Tetragonal Ca2PbSnF8 from first principles

Ca2PbSnF8 was derived from Ba2PbSnF8 (P4mm; itself made from BaSnF4 by substitution) by replacing Ba by Ca.

We optimised the atoms and lattice with plane-wave PBE+D3(BJ) in GPAW, keeping the symmetry. We then ran the hybrid HSE06@PBE (GPAW) on the result. For comparison we relaxed it with the machine-learned potential SevenNet-l3i5+D3(BJ).

Computing times, on virtual CPUs of a shared server
Method | k-points | One run
PBE+D3(BJ) (GPAW) | 5×5×2 | 7.1 min on 2 CPUs
HSE06@PBE (GPAW) | 3×3×1 | 96 s on 2 CPUs
SevenNet-l3i5+D3(BJ) | n/a | under 1 s on 1 CPU
One run is the wall time to compute the 12-atom cell from scratch, at fixed geometry with those k-points, plus any analysis of its bands, orbitals and charges, which differs between methods.

A machine-learned potential finds that this structure, once disturbed, distorts and gains at least 85 meV per atom. The HSE06@PBE k-mesh misses a band edge, which was reached by a step of 0.68 eV along the PBE+D3(BJ) bands. Spin-orbit coupling is left out of the properties listed below, though the crystal holds Pb.

Property | PBE+D3(BJ) | HSE06@PBE | SevenNet-l3i5+D3(BJ)
Band gap (eV) | 3.34 | 4.32 | n/a
Formation energy (eV/atom) | −3.002 | n/a | −3.061
Volume per atom (Å³) | 15.41 | n/a | 15.50
Harmonic-mean electron mass (m_e) | 0.661 | n/a | n/a

In PBE+D3(BJ) the gap is direct; the valence edge is mainly Sn s and F p; the conduction edge is mainly Pb p, Sn p and F p.

At 0 K, SevenNet-l3i5+D3(BJ) finds it unstable, with imaginary vibration at the zone centre (down to 97i cm⁻¹).

The crystal is tetragonal (P4mm). Its primitive cell in POSCAR format:
Ca2PbSnF8
1.0
4.334 0 0
0 4.334 0
0 0 9.8462
F Sn Ca Pb
8 1 2 1
Direct
0 0.5 0.7911
0.5 0 0.7911
0.5 0 0.198
0 0.5 0.198
0 0.5 0.4992
0.5 0 0.4992
0 0 0.3453
0.5 0.5 0.6477
0 0 0.1369
0 0 0.606
0.5 0.5 0.4117
0.5 0.5 0.8759